CdZnP4 (F222)

This crystal was modelled from CdZnAs4 (F222; itself made from CdAs2 by substitution) by replacing As by P.

Method
Our DFT code relaxed the cell in PBE, with our DFT code's soft PAW datasets, plane waves to 420 eV, Gaussian smearing of 0.1 eV. That geometry also served for the hybrid HSE06 (our DFT code) and PBEsol (VASP). A copy was also relaxed with the machine-learned potential PET-OMat-S.

Computing times, on virtual CPUs of a shared Intel Xeon (Granite Rapids) server
Method | k-points | One run
PBE (our DFT code) | 6×6×6 | 49 s on 1 CPU
PBEsol (VASP) | 6×6×6 | not given
HSE06 (our DFT code) | 4×4×4 | 3.4 min on 1 CPU
PET-OMat-S | n/a | under 1 s on 1 CPU
One run is the wall time to compute the 6-atom cell from scratch, at fixed geometry with those k-points, plus any analysis of its bands, orbitals and charges, which differs between methods.

The HSE06 k-mesh misses a band edge, which was reached by a step of 0.20 eV along the PBE bands. The formation energy's elemental references include orthorhombic P. In PBEsol, the valence edge lies off the points of symmetry and was only roughly located, which at times puts the hole mass 10% or more off.

Structure
The crystal is orthorhombic (F222). Its primitive cell in extended XYZ format, in Å:
6
Lattice="4.3585 0 0 -2.1793 -5.1953 0 2.1793 0 -5.5287" pbc="T T T"
Zn 3.269 -2.598 -2.764
P 1.675 -4.213 -3.71
P 4.862 -0.982 -3.71
P 1.675 -0.982 -1.819
P 0.504 -4.213 -1.819
Cd 0 0 0

Zn has 4 P at 2.46 Å; Cd has 4 P at 2.66 Å.

Properties
Band gap (eV): PBE gives 0.78, HSE06 gives 1.56, PBEsol gives 0.71
Formation energy (eV/atom): PBE gives −0.163, PET-OMat-S gives −0.143
Volume per atom (Å³): PBE gives 20.87, PET-OMat-S gives 21.03
Bulk modulus (GPa): PBE gives 51, PET-OMat-S gives 47
Harmonic-mean electron mass (m_e): PBEsol gives 0.298
Harmonic-mean hole mass (m_e): PBEsol gives 0.85
Shear modulus (GPa): PBE gives 31, PET-OMat-S gives 29

In PBE the gap is indirect; the valence edge is mainly P p; the conduction edge is mainly Cd s, P s and Zn s.

Stability
At 0 K, PBE finds no imaginary vibration at the zone centre.